Relaxed structures: Ca2TaPt3Si4

In Ca2TaPt3Si4, one Pt atom in 9 (4-fold site) was replaced by Ni or Au. All runs used one cell of 30 atoms, in which the atoms and the lattice relaxed.

Ca2TaPt3Si4 (C222), relaxed in r2SCAN (our DFT code):
{"group": "C222", "cell": {"a": 5.816, "b": 5.82, "c": 10.573}, "sites": [["Ca", "4k", 0.25, 0.25, 0.2572], ["Pt", "2b", 0, 0.5, 0], ["Pt", "4k", 0.25, 0.25, 0.6216], ["Si", "2c", 0, 0.5, 0.5], ["Si", "2d", 0, 0, 0.5], ["Si", "4k", 0.25, 0.25, 0.8549], ["Ta", "2a", 0, 0, 0]]}

Ca2TaPt3Si4 (C222), relaxed in PBEsol (our DFT code):
{"group": "C222", "cell": {"a": 5.786, "b": 5.788, "c": 10.532}, "sites": [["Ca", "4k", 0.25, 0.25, 0.2562], ["Pt", "2b", 0, 0.5, 0], ["Pt", "4k", 0.25, 0.25, 0.6225], ["Si", "2c", 0, 0.5, 0.5], ["Si", "2d", 0, 0, 0.5], ["Si", "4k", 0.25, 0.25, 0.8544], ["Ta", "2a", 0, 0, 0]]}

Ca2TaPt3Si4 (started in C222), relaxed in vdW-DF2 (VASP):
{"group": "P-4m2", "cell": {"a": 4.243, "c": 10.836}, "sites": [["Ca", "2g", 0, 0.5, 0.7447], ["Pt", "1b", 0.5, 0.5, 0], ["Pt", "2g", 0, 0.5, 0.3778], ["Si", "1c", 0.5, 0.5, 0.5], ["Si", "1d", 0, 0, 0.5], ["Si", "2g", 0, 0.5, 0.1427], ["Ta", "1a", 0, 0, 0]]}

Ca2TaPt3Si4 (C222), relaxed in HSE06 (our DFT code):
{"group": "C222", "cell": {"a": 5.797, "b": 5.804, "c": 10.618}, "sites": [["Ca", "4k", 0.25, 0.25, 0.2567], ["Pt", "2b", 0, 0.5, 0], ["Pt", "4k", 0.25, 0.25, 0.6212], ["Si", "2c", 0, 0.5, 0.5], ["Si", "2d", 0, 0, 0.5], ["Si", "4k", 0.25, 0.25, 0.8547], ["Ta", "2a", 0, 0, 0]]}

Ni substituting for Pt (4-fold site) in Ca2TaPt3Si4 (C222), 1 in 9, relaxed in r2SCAN (our DFT code):
{"group": "C222", "cell": {"a": 5.788, "b": 17.369, "c": 10.6}, "sites": [["Ca", "4k", 0.25, 0.25, 0.7454], ["Ca", "8l", 0.2467, 0.084, 0.2566], ["Ni", "2b", 0, 0.5, 0], ["Pt", "4g", 0, 0.1652, 0], ["Pt", "4k", 0.25, 0.25, 0.3772], ["Pt", "8l", 0.249, 0.4168, 0.6222], ["Si", "2c", 0, 0.5, 0.5], ["Si", "2d", 0, 0, 0.5], ["Si", "4h", 0, 0.1667, 0.5], ["Si", "4h", 0, 0.3331, 0.5], ["Si", "4k", 0.25, 0.25, 0.1434], ["Si", "8l", 0.2417, 0.4199, 0.8562], ["Ta", "2a", 0, 0, 0], ["Ta", "4g", 0, 0.3354, 0]]}

Ni substituting for Pt (4-fold site) in Ca2TaPt3Si4 (C222), 1 in 9, relaxed in PBEsol (our DFT code):
{"group": "C222", "cell": {"a": 5.756, "b": 17.267, "c": 10.561}, "sites": [["Ca", "4k", 0.25, 0.25, 0.7466], ["Ca", "8l", 0.2465, 0.084, 0.2554], ["Ni", "2b", 0, 0.5, 0], ["Pt", "4g", 0, 0.1653, 0], ["Pt", "4k", 0.25, 0.25, 0.3761], ["Pt", "8l", 0.249, 0.4168, 0.6233], ["Si", "2c", 0, 0.5, 0.5], ["Si", "2d", 0, 0, 0.5], ["Si", "4h", 0, 0.1667, 0.5], ["Si", "4h", 0, 0.3331, 0.5], ["Si", "4k", 0.25, 0.25, 0.1439], ["Si", "8l", 0.2413, 0.4201, 0.8556], ["Ta", "2a", 0, 0, 0], ["Ta", "4g", 0, 0.3354, 0]]}

Ni substituting for Pt (4-fold site) in Ca2TaPt3Si4 (C222), 1 in 9, relaxed in vdW-DF2 (VASP):
{"group": "C222", "cell": {"a": 5.966, "b": 17.9, "c": 10.866}, "sites": [["Ca", "4k", 0.25, 0.25, 0.7476], ["Ca", "8l", 0.2456, 0.0841, 0.2545], ["Ni", "2b", 0, 0.5, 0], ["Pt", "4g", 0, 0.1647, 0], ["Pt", "4k", 0.25, 0.25, 0.3765], ["Pt", "8l", 0.2488, 0.4168, 0.6232], ["Si", "2c", 0, 0.5, 0.5], ["Si", "2d", 0, 0, 0.5], ["Si", "4h", 0, 0.1665, 0.5], ["Si", "4h", 0, 0.3331, 0.5], ["Si", "4k", 0.25, 0.25, 0.141], ["Si", "8l", 0.2391, 0.4207, 0.859], ["Ta", "2a", 0, 0, 0], ["Ta", "4g", 0, 0.3353, 0]]}

Ni substituting for Pt (4-fold site) in Ca2TaPt3Si4 (C222), 1 in 9, relaxed in HSE06 (our DFT code):
{"group": "C222", "cell": {"a": 5.77, "b": 17.338, "c": 10.64}, "sites": [["Ca", "4k", 0.25, 0.25, 0.7453], ["Ca", "8l", 0.2469, 0.0841, 0.2558], ["Ni", "2b", 0, 0.5, 0], ["Pt", "4g", 0, 0.1653, 0], ["Pt", "4k", 0.25, 0.25, 0.3783], ["Pt", "8l", 0.249, 0.417, 0.6221], ["Si", "2c", 0, 0.5, 0.5], ["Si", "2d", 0, 0, 0.5], ["Si", "4h", 0, 0.1664, 0.5], ["Si", "4h", 0, 0.3334, 0.5], ["Si", "4k", 0.25, 0.25, 0.144], ["Si", "8l", 0.2419, 0.4197, 0.8566], ["Ta", "2a", 0, 0, 0], ["Ta", "4g", 0, 0.3349, 0]]}

Au substituting for Pt (4-fold site) in Ca2TaPt3Si4 (C222), 1 in 9, relaxed in r2SCAN (our DFT code):
{"group": "C222", "cell": {"a": 5.84, "b": 17.551, "c": 10.545}, "sites": [["Au", "2b", 0, 0.5, 0], ["Ca", "4k", 0.25, 0.25, 0.7406], ["Ca", "8l", 0.248, 0.4165, 0.2594], ["Pt", "4g", 0, 0.1673, 0], ["Pt", "4k", 0.25, 0.25, 0.3794], ["Pt", "8l", 0.2491, 0.0834, 0.6209], ["Si", "2c", 0, 0.5, 0.5], ["Si", "2d", 0, 0, 0.5], ["Si", "4h", 0, 0.1667, 0.5], ["Si", "4h", 0, 0.3335, 0.5], ["Si", "4k", 0.25, 0.25, 0.1452], ["Si", "8l", 0.2422, 0.0858, 0.8539], ["Ta", "2a", 0, 0, 0], ["Ta", "4g", 0, 0.3325, 0]]}

Au substituting for Pt (4-fold site) in Ca2TaPt3Si4 (C222), 1 in 9, relaxed in PBEsol (our DFT code):
{"group": "C222", "cell": {"a": 5.81, "b": 17.459, "c": 10.499}, "sites": [["Au", "2b", 0, 0.5, 0], ["Ca", "4k", 0.25, 0.25, 0.7416], ["Ca", "8l", 0.2481, 0.4165, 0.2585], ["Pt", "4g", 0, 0.1674, 0], ["Pt", "4k", 0.25, 0.25, 0.3783], ["Pt", "8l", 0.2492, 0.0835, 0.6216], ["Si", "2c", 0, 0.5, 0.5], ["Si", "2d", 0, 0, 0.5], ["Si", "4h", 0, 0.1668, 0.5], ["Si", "4h", 0, 0.3334, 0.5], ["Si", "4k", 0.25, 0.25, 0.1456], ["Si", "8l", 0.2424, 0.0857, 0.8534], ["Ta", "2a", 0, 0, 0], ["Ta", "4g", 0, 0.3327, 0]]}

Au substituting for Pt (4-fold site) in Ca2TaPt3Si4 (C222), 1 in 9, relaxed in vdW-DF2 (VASP):
{"group": "C222", "cell": {"a": 6.027, "b": 18.105, "c": 10.805}, "sites": [["Au", "2b", 0, 0.5, 0], ["Ca", "4k", 0.25, 0.25, 0.7421], ["Ca", "8l", 0.2479, 0.4163, 0.2583], ["Pt", "4g", 0, 0.1676, 0], ["Pt", "4k", 0.25, 0.25, 0.3787], ["Pt", "8l", 0.249, 0.0835, 0.6213], ["Si", "2c", 0, 0.5, 0.5], ["Si", "2d", 0, 0, 0.5], ["Si", "4h", 0, 0.1668, 0.5], ["Si", "4h", 0, 0.3335, 0.5], ["Si", "4k", 0.25, 0.25, 0.1425], ["Si", "8l", 0.2411, 0.0861, 0.8561], ["Ta", "2a", 0, 0, 0], ["Ta", "4g", 0, 0.3327, 0]]}

Au substituting for Pt (4-fold site) in Ca2TaPt3Si4 (C222), 1 in 9, relaxed in HSE06 (our DFT code):
{"group": "C222", "cell": {"a": 5.824, "b": 17.508, "c": 10.586}, "sites": [["Au", "2b", 0, 0.5, 0], ["Ca", "4k", 0.25, 0.25, 0.7407], ["Ca", "8l", 0.2479, 0.4164, 0.2592], ["Pt", "4g", 0, 0.1672, 0], ["Pt", "4k", 0.25, 0.25, 0.3801], ["Pt", "8l", 0.2491, 0.0833, 0.6206], ["Si", "2c", 0, 0.5, 0.5], ["Si", "2d", 0, 0, 0.5], ["Si", "4h", 0, 0.1666, 0.5], ["Si", "4h", 0, 0.3336, 0.5], ["Si", "4k", 0.25, 0.25, 0.1456], ["Si", "8l", 0.2421, 0.0859, 0.8538], ["Ta", "2a", 0, 0, 0], ["Ta", "4g", 0, 0.3323, 0]]}
